Relaxed structures: Pd2Te3

One point defect at a time was put into Pd2Te3: Pd vacancy (8-fold site); N interstitial. The perfect cell has 40 atoms. Its lattice was held, and the atoms relaxed.

A neutral Pd vacancy (8-fold site) in Pd2Te3 (R-3), 40-atom cell, relaxed in r2SCAN:
{"group": "R-3", "cell": {"a": 14.193, "c": 16.872}, "sites": [["Pd", "3b", 0, 0, 0.5], ["Pd", "6c", 0, 0, 0.1595], ["Pd", "9d", 0, 0.5, 0.5], ["Pd", "9e", 0, 0.5, 0], ["Pd", "18f", 0.0009, 0.5041, 0.8284], ["Te", "18f", 0.0003, 0.1644, 0.2436], ["Te", "18f", 0.0003, 0.3304, 0.0842], ["Te", "18f", 0.0021, 0.8351, 0.4192], ["Te", "18f", 0.0029, 0.1701, 0.9194]]}

A neutral Pd vacancy (8-fold site) in Pd2Te3 (R-3), 40-atom cell, relaxed in PBEsol:
{"group": "R-3", "cell": {"a": 14.108, "c": 16.284}, "sites": [["Pd", "3b", 0, 0, 0.5], ["Pd", "6c", 0, 0, 0.157], ["Pd", "9d", 0, 0.5, 0.5], ["Pd", "9e", 0, 0.5, 0], ["Pd", "18f", 0.0012, 0.5045, 0.8275], ["Te", "18f", 0.0001, 0.1649, 0.5832], ["Te", "18f", 0.0002, 0.3291, 0.0833], ["Te", "18f", 0.0011, 0.8378, 0.7553], ["Te", "18f", 0.0032, 0.1704, 0.9237]]}

A neutral N interstitial in Pd2Te3 (R-3), 40-atom cell, relaxed in r2SCAN:
41
Lattice="-7.0965 -4.0972 5.624 -7.0965 4.0972 -5.624 0 -8.1944 -5.624" pbc="T T T"
Pd -7.053 -4.107 -8.442
Te -9.386 -4.082 -7.138
Te -5.962 -2.026 -7.104
Te -5.788 -5.965 -6.95
Pd -3.604 -2.041 -5.627
Pd -7.098 -7.941 -5.535
N -8.514 -4.245 -5.273
Te -1.195 -6.145 -4.261
Te -11.875 -4.13 -4.259
Te -8.298 -2.368 -4.268
Te -11.756 -8.197 -4.205
Te -4.839 -4.056 -4.2
Te -4.723 0.074 -4.162
Te -8.244 1.931 -4.228
Te -4.661 -8.2 -4.14
Te -8.283 -5.952 -4.107
Pd -10.662 -6.112 -2.857
Pd -3.58 -6.055 -2.93
Pd -10.602 -10.193 -2.79
Pd -10.643 -2.095 -2.832
Pd -3.546 -2.004 -2.765
Pd -6.998 0.023 -2.807
Pd -10.578 2.009 -2.789
Pd -6.982 -8.278 -2.665
Pd -7.049 -4.087 -2.592
Te -2.345 -4.055 -1.497
Te -12.992 -2.123 -1.476
Te -9.355 -0.054 -1.531
Te -5.789 -10.316 -1.362
Te -9.39 -8.167 -1.447
Te -5.932 -6.181 -1.352
Te -9.477 -4.041 -1.356
Te -5.87 -1.986 -1.371
Te -2.344 0.04 -1.445
Pd -3.58 -6.06 -0.072
Pd -14.135 -0.082 -0.032
Te -8.261 -6.143 1.386
Te -4.717 -4.055 1.447
Te -8.246 -1.965 1.456
Pd -7.104 -8.203 2.74
Pd -7.087 -4.094 2.739

A neutral N interstitial in Pd2Te3 (R-3), 40-atom cell, relaxed in PBEsol:
41
Lattice="-7.0538 -4.0725 5.4281 -7.0538 4.0725 -5.4281 0 -8.145 -5.4281" pbc="T T T"
Pd -7.011 -4.074 -8.171
Te -9.344 -4.044 -6.927
Te -5.946 -2.023 -6.829
Te -5.767 -5.924 -6.712
Pd -3.588 -2.048 -5.417
Pd -7.076 -7.884 -5.345
N -8.419 -4.221 -5.089
Te -1.184 -6.075 -4.179
Te -11.664 -8.149 -4.114
Te -4.62 -8.142 -4.066
Te -11.778 -4.112 -4.141
Te -8.191 -2.314 -4.091
Te -4.72 0.08 -4.058
Te -8.222 1.89 -4.143
Te -4.834 -4.046 -4.044
Te -8.226 -5.922 -3.913
Pd -3.539 -6.015 -2.859
Pd -10.608 -6.089 -2.758
Pd -10.55 -10.138 -2.711
Pd -10.565 -2.073 -2.709
Pd -6.985 0.005 -2.717
Pd -10.527 2.014 -2.72
Pd -6.949 -8.23 -2.569
Pd -3.531 -1.996 -2.643
Pd -7 -4.06 -2.426
Te -9.337 -8.152 -1.354
Te -2.297 -4.008 -1.409
Te -12.889 -2.145 -1.385
Te -9.347 -0.03 -1.435
Te -2.363 0.043 -1.37
Te -5.753 -10.231 -1.303
Te -5.905 -6.164 -1.248
Te -9.41 -3.992 -1.238
Te -5.819 -1.978 -1.245
Pd -3.511 -6.02 -0.071
Pd -14.065 -0.097 -0.056
Te -8.187 -6.115 1.304
Te -4.7 -4.02 1.362
Te -8.218 -1.972 1.357
Pd -7.045 -8.156 2.636
Pd -7.055 -4.069 2.613
